Relaxed structures: MgCd3Hg3Te7

In MgCd3Hg3Te7, one Te atom in 21 (site 2 of 7) was replaced by S, Se or Sb. All runs used one cell of 42 atoms, in which the atoms and the lattice relaxed.

MgCd3Hg3Te7 (Cm), relaxed in r2SCAN:
{"group": "Cm", "cell": {"a": 8.032, "b": 4.637, "c": 26.545, "beta": 95.79}, "sites": [["Cd", "2a", 0.143, 0, 0.4292], ["Cd", "2a", 0.214, 0.5, 0.1423], ["Cd", "2a", 0.4996, 0.5, 0.9989], ["Hg", "2a", 0.2853, 0, 0.8558], ["Hg", "2a", 0.3578, 0.5, 0.5733], ["Hg", "2a", 0.4288, 0, 0.286], ["Mg", "2a", 0.0711, 0.5, 0.7132], ["Te", "2a", 0.0355, 0, 0.1066], ["Te", "2a", 0.1064, 0.5, 0.8194], ["Te", "2a", 0.179, 0, 0.5368], ["Te", "2a", 0.25, 0.5, 0.2498], ["Te", "2a", 0.3212, 0, 0.9635], ["Te", "2a", 0.3938, 0.5, 0.6814], ["Te", "2a", 0.4645, 0, 0.3938]]}

S substituting for Te (site 2 of 7) in MgCd3Hg3Te7 (Cm), 1 in 21, relaxed in r2SCAN:
42
Lattice="6.9235 -3.9973 0 6.9233 3.9969 0 -2.3079 1.3324 26.28" pbc="T T T"
Te 4.632 -2.674 0.913
Te 6.907 1.322 0.913
Te 2.308 1.352 0.913
Hg 4.619 -2.667 3.751
Hg 2.308 1.337 3.752
Hg 6.92 1.329 3.752
Te 2.307 -1.332 4.723
Te 6.924 -1.334 4.736
Te 4.617 2.665 4.736
Mg 2.302 -1.329 7.53
Mg 6.924 -1.339 7.54
Mg 4.621 2.668 7.54
Te 0.002 -0.001 8.413
Te 4.614 -0.001 8.386
Te 9.231 0.001 8.386
Hg 4.614 -0.001 11.231
Hg 9.231 0.002 11.231
Hg 0.002 -0.001 11.272
Te 4.608 -2.661 12.224
Te 2.317 1.339 12.224
Te 6.922 1.321 12.224
Cd 4.602 -2.657 15.064
Cd 2.322 1.34 15.064
Cd 6.924 1.315 15.064
Te 6.924 -1.359 16.015
Te 2.286 -1.32 16.014
Te 4.638 2.677 16.015
Hg 6.923 -1.499 18.869
Hg 2.162 -1.248 18.869
Hg 4.759 2.749 18.869
S 0 0 19.703
Te 4.615 0 19.703
Te 9.231 0 19.703
Cd 0 0 22.273
Cd 4.616 0 22.529
Cd 9.232 0 22.529
Te 4.657 -2.689 23.399
Te 2.267 1.309 23.398
Te 6.924 1.379 23.398
Cd -2.285 1.319 26.242
Cd 2.284 1.319 26.24
Cd 6.923 1.36 26.24

S substituting for Te (site 2 of 7) in MgCd3Hg3Te7 (Cm), 1 in 21, relaxed in PBEsol:
42
Lattice="6.8628 -3.9622 0 6.8621 3.961 0 -2.2877 1.3208 26.0515" pbc="T T T"
Te 4.591 -2.651 0.891
Te 2.288 1.34 0.891
Te 6.846 1.31 0.891
Hg 4.578 -2.643 3.701
Hg 2.288 1.325 3.701
Hg 6.858 1.317 3.701
Te 2.287 -1.32 4.66
Te 6.863 -1.323 4.674
Te 4.576 2.641 4.675
Mg 2.281 -1.317 7.459
Mg 6.862 -1.329 7.472
Mg 4.581 2.645 7.472
Te 4.573 -0.002 8.331
Te 9.15 0.001 8.331
Te 0.002 -0.001 8.363
Hg 0.002 -0.001 11.197
Hg 4.574 -0.001 11.153
Hg 9.15 0.001 11.153
Te 4.567 -2.637 12.133
Te 2.297 1.327 12.133
Te 6.862 1.308 12.133
Cd 4.56 -2.633 14.948
Cd 2.303 1.329 14.948
Cd 6.862 1.301 14.948
Te 2.266 -1.308 15.888
Te 6.863 -1.348 15.889
Te 4.598 2.653 15.889
Hg 6.861 -1.491 18.726
Hg 2.138 -1.234 18.726
Hg 4.722 2.727 18.726
S -0.001 0.001 19.531
Te 4.574 0 19.521
Te 9.149 0 19.521
Cd 0 0 22.075
Cd 4.575 -0.001 22.315
Cd 9.15 -0.001 22.315
Te 4.615 -2.664 23.186
Te 2.249 1.298 23.185
Te 6.863 1.365 23.185
Cd -2.265 1.308 25.994
Cd 2.264 1.307 25.993
Cd 6.862 1.347 25.993

Se substituting for Te (site 2 of 7) in MgCd3Hg3Te7 (Cm), 1 in 21, relaxed in r2SCAN:
42
Lattice="6.9368 -4.005 0 6.9366 4.0046 0 -2.3122 1.335 26.3322" pbc="T T T"
Te 4.635 -2.676 0.933
Te 2.312 1.347 0.933
Te 6.926 1.329 0.933
Hg 4.626 -2.671 3.774
Hg 2.313 1.338 3.774
Hg 6.934 1.333 3.774
Te 2.312 -1.335 4.741
Te 6.937 -1.336 4.749
Te 4.625 2.67 4.749
Mg 2.309 -1.333 7.547
Mg 6.937 -1.339 7.554
Mg 4.628 2.672 7.554
Te 0.001 -0.001 8.414
Te 4.624 -0.001 8.397
Te 9.249 0.001 8.397
Hg 4.623 -0.001 11.247
Hg 9.249 0.001 11.247
Hg 0.001 -0.001 11.271
Te 4.62 -2.667 12.228
Te 2.318 1.339 12.228
Te 6.936 1.328 12.228
Cd 4.615 -2.664 15.068
Cd 2.323 1.34 15.068
Cd 6.937 1.323 15.068
Te 6.937 -1.352 16.012
Te 2.298 -1.327 16.012
Te 4.639 2.678 16.012
Hg 6.936 -1.427 18.864
Hg 2.232 -1.289 18.863
Hg 4.703 2.716 18.864
Se 0 0 19.741
Te 4.624 0 19.753
Te 9.248 0 19.753
Cd 0 0 22.415
Cd 4.625 0 22.585
Cd 9.249 0 22.585
Te 4.651 -2.685 23.477
Te 2.286 1.319 23.477
Te 6.937 1.365 23.477
Cd -2.297 1.326 26.321
Cd 2.297 1.326 26.32
Cd 6.936 1.352 26.32

Se substituting for Te (site 2 of 7) in MgCd3Hg3Te7 (Cm), 1 in 21, relaxed in PBEsol:
42
Lattice="6.8776 -3.9708 -0.0002 6.8768 3.9694 -0.0001 -2.293 1.3238 26.1001" pbc="T T T"
Te 4.595 -2.653 0.912
Te 2.292 1.335 0.913
Te 6.867 1.317 0.913
Hg 4.587 -2.648 3.726
Hg 2.292 1.326 3.726
Hg 6.874 1.321 3.726
Te 2.292 -1.323 4.677
Te 6.878 -1.325 4.686
Te 4.585 2.647 4.686
Mg 2.288 -1.321 7.476
Mg 6.877 -1.328 7.484
Mg 4.588 2.649 7.484
Te 4.584 -0.001 8.341
Te 9.17 0 8.341
Te 0.001 -0.001 8.36
Hg 0.001 -0.001 11.192
Hg 4.584 -0.001 11.166
Hg 9.17 0 11.166
Te 4.581 -2.645 12.133
Te 2.298 1.327 12.133
Te 6.877 1.316 12.133
Cd 4.574 -2.641 14.946
Cd 2.303 1.33 14.946
Cd 6.877 1.31 14.946
Te 2.278 -1.315 15.881
Te 6.878 -1.341 15.881
Te 4.6 2.655 15.881
Hg 6.876 -1.417 18.712
Hg 2.21 -1.276 18.712
Hg 4.665 2.694 18.712
Se -0.001 0.001 19.566
Te 4.584 0 19.574
Te 9.169 0 19.574
Cd 0 0 22.216
Cd 4.585 0 22.374
Cd 9.17 -0.001 22.374
Te 4.61 -2.662 23.262
Te 2.268 1.309 23.262
Te 6.877 1.351 23.261
Cd -2.279 1.316 26.074
Cd 2.277 1.315 26.073
Cd 6.876 1.34 26.073

Sb substituting for Te (site 2 of 7) in MgCd3Hg3Te7 (Cm), 1 in 21, relaxed in r2SCAN:
42
Lattice="6.9469 -4.0108 0.0294 6.9503 4.0168 0.0147 -2.2319 1.2886 26.3764" pbc="T T T"
Cd 0.003 -0.001 0.006
Cd 4.66 0.002 0.038
Cd 9.279 -0.02 0.053
Te 4.635 -2.676 0.978
Te 2.325 1.32 0.966
Te 6.97 1.343 0.98
Hg 4.651 -2.685 3.817
Hg 2.331 1.325 3.803
Hg 6.969 1.336 3.818
Te 2.332 -1.346 4.777
Te 6.962 -1.34 4.785
Te 4.645 2.669 4.77
Mg 2.339 -1.351 7.585
Mg 6.97 -1.346 7.593
Mg 4.654 2.664 7.579
Te 0.017 -0.01 8.403
Te 4.652 -0.009 8.426
Te 9.284 -0.008 8.44
Hg 0.025 -0.015 11.261
Hg 4.657 -0.014 11.287
Hg 9.291 -0.009 11.301
Te 4.652 -2.686 12.246
Te 2.334 1.326 12.226
Te 6.969 1.332 12.24
Cd 4.665 -2.694 15.1
Cd 2.315 1.318 15.077
Cd 6.966 1.353 15.092
Te 2.338 -1.35 16.018
Te 6.962 -1.324 16.022
Te 4.631 2.66 16.008
Hg 7.006 -1.548 18.899
Hg 2.317 -1.338 18.91
Hg 4.847 2.734 18.884
Te 4.704 -0.024 19.737
Te 9.323 -0.045 19.751
Sb 0.088 -0.051 19.891
Cd 4.724 -0.05 22.572
Cd 9.356 -0.05 22.587
Cd 0.109 -0.063 22.684
Te 4.706 -2.717 23.574
Te 2.431 1.301 23.581
Te 7.039 1.26 23.595

Sb substituting for Te (site 2 of 7) in MgCd3Hg3Te7 (Cm), 1 in 21, relaxed in PBEsol:
42
Lattice="6.8876 -3.9766 0.0166 6.8878 3.9768 0.0083 -2.2486 1.2982 26.1392" pbc="T T T"
Cd 6.879 -3.972 0.018
Cd 4.607 0.006 0.018
Cd 9.186 -0.016 0.027
Te 4.585 -2.647 0.947
Te 2.296 1.313 0.94
Te 6.899 1.332 0.949
Hg 4.599 -2.655 3.762
Hg 2.302 1.318 3.754
Hg 6.897 1.324 3.763
Te 2.303 -1.33 4.709
Te 6.894 -1.328 4.71
Te 4.597 2.647 4.702
Mg 2.313 -1.336 7.507
Mg 6.903 -1.332 7.509
Mg 4.606 2.641 7.501
Te 0.013 -0.008 8.344
Te 4.607 -0.008 8.36
Te 9.198 -0.009 8.368
Hg 0.02 -0.011 11.175
Hg 4.612 -0.012 11.194
Hg 9.204 -0.011 11.202
Te 4.611 -2.662 12.137
Te 2.312 1.314 12.126
Te 6.906 1.318 12.134
Cd 2.299 1.305 14.947
Cd 4.628 -2.672 14.958
Cd 6.907 1.334 14.955
Te 2.325 -1.342 15.87
Te 6.906 -1.32 15.876
Te 4.596 2.633 15.868
Hg 6.919 -1.479 18.727
Hg 2.247 -1.298 18.725
Hg 4.74 2.7 18.719
Te 4.629 -0.015 19.555
Te 9.215 -0.024 19.563
Sb 0.044 -0.025 19.701
Cd 4.636 -0.025 22.363
Cd 9.227 -0.026 22.371
Cd 0.052 -0.03 22.467
Te 4.62 -2.667 23.349
Te 2.361 1.312 23.35
Te 6.931 1.276 23.358
